Relaxed structures: Sc5InN6

In Sc5InN6, one Sc atom in 10 (site 3 of 3) was replaced by Mg, Al or Sn. All runs used one cell of 24 atoms, in which the atoms and the lattice relaxed.

Sc5InN6 (P2/m), relaxed in r2SCAN (VASP):
{"group": "P2/m", "cell": {"a": 5.557, "b": 3.213, "c": 7.848, "beta": 90.25}, "sites": [["In", "1g", 0.5, 0, 0.5], ["N", "1b", 0, 0.5, 0], ["N", "1d", 0.5, 0, 0], ["N", "2m", 0.1576, 0, 0.6705], ["N", "2n", 0.3285, 0.5, 0.327], ["Sc", "1f", 0, 0.5, 0.5], ["Sc", "2m", 0.1667, 0, 0.166], ["Sc", "2n", 0.3322, 0.5, 0.8343]]}

Mg substituting for Sc (site 3 of 3) in Sc5InN6 (P2/m), 1 in 10, relaxed in r2SCAN (VASP):
{"group": "C2/m", "cell": {"a": 11.105, "b": 6.42, "c": 9.58, "beta": 125.35}, "sites": [["In", "4f", 0.25, 0.25, 0.5], ["Mg", "2c", 0, 0, 0.5], ["N", "4g", 0, 0.2491, 0], ["N", "4i", 0.2477, 0.5, 0.3262], ["N", "4i", 0.2489, 0, 0.9984], ["N", "4i", 0.2498, 0, 0.3262], ["N", "8j", 0.0058, 0.253, 0.6724], ["Sc", "2d", 0, 0.5, 0.5], ["Sc", "4i", 0.0001, 0.5, 0.1673], ["Sc", "4i", 0.0004, 0, 0.8315], ["Sc", "8j", 0.2484, 0.2481, 0.8316]]}

Mg substituting for Sc (site 3 of 3) in Sc5InN6 (P2/m), 1 in 10, relaxed in PBEsol (VASP):
{"group": "C2/m", "cell": {"a": 11.033, "b": 6.379, "c": 9.513, "beta": 125.36}, "sites": [["In", "4f", 0.25, 0.25, 0.5], ["Mg", "2c", 0, 0, 0.5], ["N", "4g", 0, 0.2489, 0], ["N", "4i", 0.2472, 0.5, 0.3251], ["N", "4i", 0.2488, 0, 0.9983], ["N", "4i", 0.2497, 0, 0.3251], ["N", "8j", 0.0066, 0.2535, 0.6733], ["Sc", "2d", 0, 0.5, 0.5], ["Sc", "4i", 0, 0.5, 0.8328], ["Sc", "4i", 0.0004, 0, 0.8318], ["Sc", "8j", 0.2487, 0.2482, 0.8319]]}

Al substituting for Sc (site 3 of 3) in Sc5InN6 (P2/m), 1 in 10, relaxed in r2SCAN (VASP):
{"group": "C2/m", "cell": {"a": 11.057, "b": 6.39, "c": 9.524, "beta": 125.37}, "sites": [["Al", "2c", 0, 0, 0.5], ["In", "4f", 0.25, 0.25, 0.5], ["N", "4g", 0, 0.2466, 0], ["N", "4i", 0.0756, 0.5, 0.3249], ["N", "4i", 0.0757, 0, 0.3382], ["N", "4i", 0.2496, 0, 0.002], ["N", "8j", 0.1606, 0.2432, 0.6649], ["Sc", "2d", 0, 0.5, 0.5], ["Sc", "4i", 0.1672, 0, 0.1665], ["Sc", "4i", 0.1686, 0.5, 0.1689], ["Sc", "8j", 0.0832, 0.2489, 0.8316]]}

Al substituting for Sc (site 3 of 3) in Sc5InN6 (P2/m), 1 in 10, relaxed in PBEsol (VASP):
{"group": "C2/m", "cell": {"a": 10.989, "b": 6.351, "c": 9.461, "beta": 125.39}, "sites": [["Al", "2c", 0, 0, 0.5], ["In", "4f", 0.25, 0.25, 0.5], ["N", "4g", 0, 0.2468, 0], ["N", "4i", 0.0744, 0.5, 0.3237], ["N", "4i", 0.0752, 0, 0.3372], ["N", "4i", 0.2496, 0, 0.0018], ["N", "8j", 0.1608, 0.2439, 0.6659], ["Sc", "2d", 0, 0.5, 0.5], ["Sc", "4i", 0.1674, 0, 0.1669], ["Sc", "4i", 0.1684, 0.5, 0.1687], ["Sc", "8j", 0.0835, 0.249, 0.8322]]}

Sn substituting for Sc (site 3 of 3) in Sc5InN6 (P2/m), 1 in 10, relaxed in r2SCAN (VASP):
{"group": "C2/m", "cell": {"a": 11.137, "b": 6.429, "c": 9.622, "beta": 125.31}, "sites": [["In", "4f", 0.25, 0.25, 0.5], ["N", "4g", 0, 0.2481, 0], ["N", "4i", 0.077, 0.5, 0.327], ["N", "4i", 0.0787, 0, 0.334], ["N", "4i", 0.2499, 0, 0.0011], ["N", "8j", 0.1636, 0.2483, 0.6674], ["Sc", "2d", 0, 0.5, 0.5], ["Sc", "4i", 0.1646, 0.5, 0.1642], ["Sc", "4i", 0.1656, 0, 0.1633], ["Sc", "8j", 0.0852, 0.2523, 0.837], ["Sn", "2c", 0, 0, 0.5]]}

Sn substituting for Sc (site 3 of 3) in Sc5InN6 (P2/m), 1 in 10, relaxed in PBEsol (VASP):
{"group": "C2/m", "cell": {"a": 11.066, "b": 6.389, "c": 9.558, "beta": 125.32}, "sites": [["In", "4f", 0.25, 0.25, 0.5], ["N", "4g", 0, 0.2483, 0], ["N", "4i", 0.0759, 0.5, 0.3258], ["N", "4i", 0.0782, 0, 0.3325], ["N", "4i", 0.2499, 0, 0.0009], ["N", "8j", 0.1641, 0.2494, 0.6687], ["Sc", "2d", 0, 0.5, 0.5], ["Sc", "4i", 0.1645, 0.5, 0.164], ["Sc", "4i", 0.1657, 0, 0.1634], ["Sc", "8j", 0.0854, 0.2525, 0.8374], ["Sn", "2c", 0, 0, 0.5]]}
